Ba3CaTi4O12 (Im-3m)

This crystal was derived from PbTiO3 (Pm-3m) by replacing Pb by Ba, then replacing 25% of the Ba by Ca in an ordered pattern.

Quantum ESPRESSO relaxed the cell in PBE, with GBRV 1.5 ultrasoft PBE pseudopotentials, cutoffs of 40 Ry for the orbitals and 320 Ry for the density, and Gaussian smearing of 0.02 eV. That geometry also served for the hybrid PBE0 (VASP) and local-orbital PBEsol+U (SIESTA; U = 3 eV on Ti 3d). A copy was also relaxed with the machine-learned potential SevenNet-0.

Computing times, on virtual CPUs of a shared Intel Xeon (Granite Rapids) server
Method | k-points | One run
PBE (Quantum ESPRESSO) | 4×4×4 | 2 min on 6 CPUs
PBEsol+U (SIESTA) | 4×4×4 | not given
r2SCAN (our DFT code) | 4×4×4 | not given
PBE0 (VASP) | 2×2×2 | not given
SevenNet-0 | n/a | 2.1 s on 1 CPU
One run is the wall time to compute the 20-atom cell from scratch, at fixed geometry with those k-points, plus any analysis of its bands, orbitals and charges, which differs between methods.

A machine-learned potential finds that this structure, once disturbed, distorts and gains at least 20 meV per atom.

{"space_group": "Im-3m (No. 229)", "abc_angstrom": [7.985, 7.985, 7.985], "angles": [90, 90, 90], "sites": [["O", "24h", 0, 0.2471, 0.2471], ["Ti", "8c", 0.25, 0.25, 0.25], ["Ca", "2a", 0, 0, 0], ["Ba", "6b", 0, 0, 0.5]]}

Ti has 6 O at 2.00 Å.

Property | Method and value
Band gap (eV) | PBE gives 1.78, PBE0 gives 3.90, PBEsol+U gives 2.05
Formation energy (eV/atom) | PBE gives −3.079, SevenNet-0 gives −3.117
Volume per atom (Å³) | PBE gives 12.73, SevenNet-0 gives 12.79
Bulk modulus (GPa) | SevenNet-0 gives 163
Harmonic-mean electron mass (m_e) | PBEsol+U gives 0.628
Shear modulus (GPa) | SevenNet-0 gives 93

In PBE the gap is indirect; the valence edge is mainly O p; the conduction edge is mainly Ti d.

A sample of this composition has been made, with a cell that fits P4mm (Feliksik et al., 2019).

At 0 K, r2SCAN in our DFT code finds it unstable, with imaginary vibration at the zone centre (down to 180i cm⁻¹).